Relaxed structures: In7GaP3As5

One point defect at a time was put into In7GaP3As5: As vacancy (site 3 of 5); P-on-As antisite (site 4 of 5). The perfect cell has 32 atoms. Its lattice was held, and the atoms relaxed.

A neutral As vacancy (site 3 of 5) in In7GaP3As5 (P1), 32-atom cell, relaxed in r2SCAN:
31
Lattice="7.006 2.1126 0.0004 0 8.4505 0 4.4591 -2.1126 14.4247" pbc="T T T"
P 6.952 2.104 0.047
P 6.953 6.346 0.055
In 2.501 8.447 0.45
In 2.463 4.23 0.609
P 3.074 2.056 1.898
P 3.095 6.397 1.907
In 5.61 2.131 2.254
In 5.644 6.316 2.258
As 6.34 4.215 3.684
As 6.344 8.456 3.65
In 1.947 1.907 4.283
In 1.98 6.56 4.29
As 2.64 4.229 5.406
Ga 5.055 4.208 5.765
Ga 5.521 8.439 5.91
In 8.494 2.123 6.943
As 5.739 2.139 7.043
As 5.709 6.293 7.077
In 8.351 6.341 7.703
As 8.887 4.064 8.883
As 8.848 8.621 8.894
In 4.464 2.094 9.407
In 4.413 6.358 9.406
As 5.076 4.228 10.816
As 5.089 -0.003 10.86
In 7.684 0.055 11.314
In 7.679 4.173 11.288
P 8.255 6.333 12.618
P 8.23 2.122 12.761
In 10.77 6.338 13.129
In 10.766 2.112 13.159

A neutral As vacancy (site 3 of 5) in In7GaP3As5 (P1), 32-atom cell, relaxed in PBEsol:
31
Lattice="6.9798 2.1047 -0.0005 0 8.4188 -0.0002 4.4408 -2.1051 14.3726" pbc="T T T"
P 6.933 2.097 0.044
P 6.932 6.324 0.054
In 2.497 8.414 0.441
In 2.455 4.221 0.614
P 3.068 2.048 1.883
P 3.092 6.38 1.907
In 5.594 2.127 2.237
In 5.636 6.292 2.249
As 6.322 8.431 3.633
As 6.323 4.196 3.674
In 1.948 1.888 4.249
In 1.966 6.546 4.268
As 2.619 4.212 5.383
Ga 5.033 4.194 5.753
Ga 5.478 8.41 5.892
In 8.46 2.098 6.905
As 5.717 2.14 7.025
As 5.684 6.264 7.056
In 8.313 6.316 7.678
As 8.849 4.031 8.839
As 8.802 8.596 8.863
In 4.445 2.086 9.377
In 4.388 6.332 9.37
As 5.066 -0.005 10.823
As 5.053 4.214 10.779
In 7.65 4.153 11.245
In 7.651 0.057 11.284
P 8.228 6.305 12.567
P 8.199 2.117 12.724
In 10.728 2.104 13.114
In 10.731 6.316 13.085

A neutral P-on-As antisite (site 4 of 5) in In7GaP3As5 (P1), 32-atom cell, relaxed in r2SCAN:
32
Lattice="7.006 2.1126 0.0004 0 8.4505 0 4.4591 -2.1126 14.4247" pbc="T T T"
P 6.984 2.103 0.056
P 6.987 6.348 0.068
In 2.525 4.227 0.475
In 2.514 8.448 0.463
P 3.174 2.105 1.77
P 3.157 6.345 1.783
In 5.693 2.072 2.284
In 5.682 6.376 2.29
As 6.338 4.225 3.678
P 6.331 8.45 3.679
In 1.963 2.111 4.02
In 1.897 6.338 4.011
As 2.695 -0.011 5.38
As 2.68 4.235 5.389
Ga 5.109 4.231 5.813
Ga 5.137 8.445 5.751
As 5.689 2.103 7.019
As 5.69 6.349 7.031
In 8.272 2.114 7.604
In 8.269 6.336 7.614
As 8.898 4.223 9.031
As 8.892 8.454 9.032
In 4.495 2.102 9.397
In 4.487 6.349 9.403
As 5.1 4.225 10.836
As 5.096 0.002 10.867
In 7.677 0.001 11.365
In 7.676 4.225 11.36
P 8.279 2.115 12.691
P 8.283 6.336 12.686
In 10.803 6.334 13.144
In 10.794 2.116 13.175

A neutral P-on-As antisite (site 4 of 5) in In7GaP3As5 (P1), 32-atom cell, relaxed in PBEsol:
32
Lattice="6.9798 2.1047 -0.0005 0 8.4188 -0.0002 4.4408 -2.1051 14.3726" pbc="T T T"
P 6.958 2.095 0.054
P 6.962 6.325 0.067
In 2.514 4.211 0.474
In 2.503 8.416 0.461
P 3.163 2.097 1.761
P 3.145 6.322 1.774
In 5.671 2.062 2.269
In 5.659 6.354 2.277
As 6.314 4.208 3.659
P 6.307 8.418 3.658
In 1.954 2.102 4
In 1.885 6.314 3.99
As 2.681 -0.012 5.359
As 2.666 4.22 5.368
Ga 5.119 8.413 5.726
Ga 5.09 4.216 5.791
As 5.666 2.094 6.993
As 5.668 6.326 7.005
In 8.239 2.106 7.575
In 8.237 6.312 7.586
As 8.865 4.207 9.001
As 8.858 8.422 9.002
In 4.48 2.093 9.363
In 4.472 6.326 9.37
As 5.076 0.002 10.833
As 5.08 4.209 10.799
In 7.649 0 11.33
In 7.647 4.209 11.324
P 8.248 2.107 12.649
P 8.252 6.312 12.643
In 10.751 2.109 13.132
In 10.761 6.309 13.098
